Relaxed structures: Mo4Ni3

In Mo4Ni3, one Mo atom in 16 (15-fold site) was replaced by Ti or Pb. All runs used one cell of 28 atoms, in which the atoms and the lattice relaxed.

Mo4Ni3 (Cmmm), relaxed in N12 (VASP):
{"group": "Cmmm", "cell": {"a": 4.711, "b": 8.155, "c": 4.798}, "sites": [["Mo", "4i", 0, 0.3335, 0], ["Mo", "4k", 0, 0, 0.2399], ["Ni", "2c", 0, 0.5, 0.5], ["Ni", "4f", 0.25, 0.25, 0.5]]}

Ti substituting for Mo (15-fold site) in Mo4Ni3 (Cmmm), 1 in 16, relaxed in r2SCAN (our DFT code):
{"group": "Fmm2", "cell": {"a": 9.493, "b": 9.568, "c": 16.393}, "sites": [["Mo", "4a", 0, 0, 0.3365], ["Mo", "4a", 0, 0, 0.6678], ["Mo", "4a", 0, 0, 0.8341], ["Mo", "8c", 0, 0.1193, 0.0002], ["Mo", "8c", 0, 0.1203, 0.5004], ["Mo", "8d", 0.2466, 0, 0.5813], ["Mo", "8d", 0.2498, 0, 0.9159], ["Mo", "16e", 0.2497, 0.1197, 0.7497], ["Ni", "8b", 0.25, 0.25, 0], ["Ni", "8c", 0, 0.2491, 0.2503], ["Ni", "16e", 0.125, 0.2499, 0.3749], ["Ni", "16e", 0.1254, 0.2493, 0.125], ["Ti", "4a", 0, 0, 0.1673]]}

Ti substituting for Mo (15-fold site) in Mo4Ni3 (Cmmm), 1 in 16, relaxed in PBEsol (our DFT code):
{"group": "Fmm2", "cell": {"a": 9.437, "b": 9.528, "c": 16.318}, "sites": [["Mo", "4a", 0, 0, 0.3361], ["Mo", "4a", 0, 0, 0.6677], ["Mo", "4a", 0, 0, 0.834], ["Mo", "8c", 0, 0.1195, 0.0001], ["Mo", "8c", 0, 0.1204, 0.5003], ["Mo", "8d", 0.2469, 0, 0.5815], ["Mo", "8d", 0.2496, 0, 0.916], ["Mo", "16e", 0.2498, 0.1199, 0.7498], ["Ni", "8b", 0.25, 0.25, 0], ["Ni", "8c", 0, 0.2495, 0.2502], ["Ni", "16e", 0.125, 0.2498, 0.3749], ["Ni", "16e", 0.1254, 0.2497, 0.125], ["Ti", "4a", 0, 0, 0.1672]]}

Ti substituting for Mo (15-fold site) in Mo4Ni3 (Cmmm), 1 in 16, relaxed in N12 (VASP):
{"group": "Fmm2", "cell": {"a": 9.442, "b": 9.582, "c": 16.322}, "sites": [["Mo", "4a", 0, 0, 0.3368], ["Mo", "4a", 0, 0, 0.6672], ["Mo", "4a", 0, 0, 0.8338], ["Mo", "8c", 0, 0.1193, 0.0002], ["Mo", "8c", 0, 0.1205, 0.5003], ["Mo", "8d", 0.2461, 0, 0.5813], ["Mo", "8d", 0.25, 0, 0.4162], ["Mo", "16e", 0.2498, 0.1198, 0.7497], ["Ni", "8b", 0.25, 0.25, 0], ["Ni", "8c", 0, 0.249, 0.2501], ["Ni", "16e", 0.1251, 0.2498, 0.8748], ["Ni", "16e", 0.1252, 0.249, 0.1251], ["Ti", "4a", 0, 0, 0.1674]]}

Ti substituting for Mo (15-fold site) in Mo4Ni3 (Cmmm), 1 in 16, relaxed in HSE06 (our DFT code):
{"group": "Fmm2", "cell": {"a": 9.521, "b": 9.609, "c": 16.106}, "sites": [["Mo", "4a", 0, 0, 0.1639], ["Mo", "4a", 0, 0, 0.3298], ["Mo", "4a", 0, 0, 0.6587], ["Mo", "8c", 0, 0.248, 0.5848], ["Mo", "8c", 0, 0.2492, 0.4238], ["Mo", "8d", 0.1189, 0, 0.0004], ["Mo", "8d", 0.1202, 0, 0.4981], ["Mo", "16e", 0.1188, 0.249, 0.2511], ["Ni", "8b", 0.25, 0.25, 0.0002], ["Ni", "8d", 0.2478, 0, 0.7493], ["Ni", "16e", 0.2489, 0.1255, 0.8748], ["Ni", "16e", 0.2499, 0.1252, 0.1252], ["Ti", "4a", 0, 0, 0.83]]}

Pb substituting for Mo (15-fold site) in Mo4Ni3 (Cmmm), 1 in 16, relaxed in r2SCAN (our DFT code):
{"group": "Fmm2", "cell": {"a": 9.523, "b": 9.647, "c": 16.455}, "sites": [["Mo", "4a", 0, 0, 0.3392], ["Mo", "4a", 0, 0, 0.6682], ["Mo", "4a", 0, 0, 0.8347], ["Mo", "8c", 0, 0.1213, 0.4997], ["Mo", "8c", 0, 0.1214, 0.9991], ["Mo", "8d", 0.2451, 0, 0.5781], ["Mo", "8d", 0.2497, 0, 0.9159], ["Mo", "16e", 0.249, 0.1218, 0.7509], ["Ni", "8b", 0.25, 0.25, 0.4999], ["Ni", "8c", 0, 0.2402, 0.7515], ["Ni", "16e", 0.125, 0.2493, 0.8751], ["Ni", "16e", 0.127, 0.2406, 0.6245], ["Pb", "4a", 0, 0, 0.1672]]}

Pb substituting for Mo (15-fold site) in Mo4Ni3 (Cmmm), 1 in 16, relaxed in PBEsol (our DFT code):
{"group": "Fmm2", "cell": {"a": 9.472, "b": 9.603, "c": 16.384}, "sites": [["Mo", "4a", 0, 0, 0.3394], ["Mo", "4a", 0, 0, 0.668], ["Mo", "4a", 0, 0, 0.8346], ["Mo", "8c", 0, 0.1213, 0.4996], ["Mo", "8c", 0, 0.1213, 0.9989], ["Mo", "8d", 0.2442, 0, 0.5783], ["Mo", "8d", 0.2494, 0, 0.9159], ["Mo", "16e", 0.2489, 0.1218, 0.751], ["Ni", "8b", 0.25, 0.25, 0.4999], ["Ni", "8c", 0, 0.2399, 0.7514], ["Ni", "16e", 0.125, 0.2496, 0.8751], ["Ni", "16e", 0.1269, 0.2404, 0.6246], ["Pb", "4a", 0, 0, 0.1671]]}

Pb substituting for Mo (15-fold site) in Mo4Ni3 (Cmmm), 1 in 16, relaxed in N12 (VASP):
{"group": "Fmm2", "cell": {"a": 9.477, "b": 9.656, "c": 16.387}, "sites": [["Mo", "4a", 0, 0, 0.3389], ["Mo", "4a", 0, 0, 0.6673], ["Mo", "4a", 0, 0, 0.8343], ["Mo", "8c", 0, 0.1213, 0.4997], ["Mo", "8c", 0, 0.1214, 0.9989], ["Mo", "8d", 0.2445, 0, 0.5789], ["Mo", "8d", 0.2499, 0, 0.4163], ["Mo", "16e", 0.2489, 0.122, 0.7509], ["Ni", "8b", 0.25, 0.25, 0.4998], ["Ni", "8c", 0, 0.242, 0.7514], ["Ni", "16e", 0.125, 0.2493, 0.8751], ["Ni", "16e", 0.1268, 0.2422, 0.6246], ["Pb", "4a", 0, 0, 0.167]]}

Pb substituting for Mo (15-fold site) in Mo4Ni3 (Cmmm), 1 in 16, relaxed in HSE06 (our DFT code):
{"group": "Fmm2", "cell": {"a": 9.562, "b": 9.612, "c": 16.269}, "sites": [["Mo", "4a", 0, 0, 0.3423], ["Mo", "4a", 0, 0, 0.6727], ["Mo", "4a", 0, 0, 0.8376], ["Mo", "8c", 0, 0.1211, 0.5015], ["Mo", "8c", 0, 0.122, 0.9991], ["Mo", "8d", 0.2486, 0, 0.4151], ["Mo", "8d", 0.2497, 0, 0.0714], ["Mo", "16e", 0.2478, 0.1218, 0.7506], ["Ni", "8b", 0.25, 0.25, 0.4997], ["Ni", "8c", 0, 0.2422, 0.7516], ["Ni", "16e", 0.125, 0.25, 0.8752], ["Ni", "16e", 0.1273, 0.24, 0.6248], ["Pb", "4a", 0, 0, 0.1683]]}
